Relaxed structures: GeSiO4

The amount of N in GeSiO4 was varied, by putting it in place of one O atom (site 1 of 2) in cells of 24 and 12 atoms. In each cell the atoms and the lattice relaxed.

N substituting for O (site 1 of 2) in GeSiO4 (C2221), 6.25% N, spin-polarized, relaxed in PBE (VASP):
24
Lattice="7.2379 0.0235 -0.0258 -0.0234 -7.2094 0.0056 -3.5817 3.5985 -7.0713" pbc="T T T"
Ge -2.225 -3.607 -7.055
N 0.33 -1.428 -6.766
O -3.264 2.266 -6.654
O 2.367 0.454 -5.676
O -1.332 -3.21 -5.592
Si -0.028 -2.261 -5.284
Si 3.653 1.402 -5.344
O -2.293 0.431 -4.965
O 1.262 -3.209 -4.945
O 3.328 -4.905 -4.006
O -0.334 -1.322 -3.983
Ge 2.253 -3.603 -3.541
Ge -1.385 0.012 -3.526
O 3.269 -2.242 -3.107
O -0.327 1.334 -3.075
O 4.885 -0.391 -2.155
O 1.316 -4.053 -2.134
Si 0.011 -4.967 -1.758
Si 3.613 -1.352 -1.778
O 6.012 -3.94 -1.422
O 2.332 -0.405 -1.403
O 3.961 -2.24 -0.451
O 0.322 -5.855 -0.419
Ge 4.999 -3.599 -0.019

N substituting for O (site 1 of 2) in GeSiO4 (C2221), 12.5% N, spin-polarized, relaxed in PBE (VASP):
12
Lattice="3.6234 -3.5652 -0.0123 3.6964 3.6378 -0.0311 -0.0422 -0.0181 7.1139" pbc="T T T"
Ge 1.425 0.033 -0.008
N 4.181 2.149 0.291
O 2.276 0.61 1.433
Si 3.663 1.406 1.765
O 4.866 0.36 2.144
O 3.417 2.372 3.065
Ge 5.876 0.022 3.549
O 3.108 -2.197 4.012
O 4.965 -0.542 4.931
Si 3.593 -1.344 5.322
O 2.454 -0.247 5.731
O 3.864 -2.287 6.633
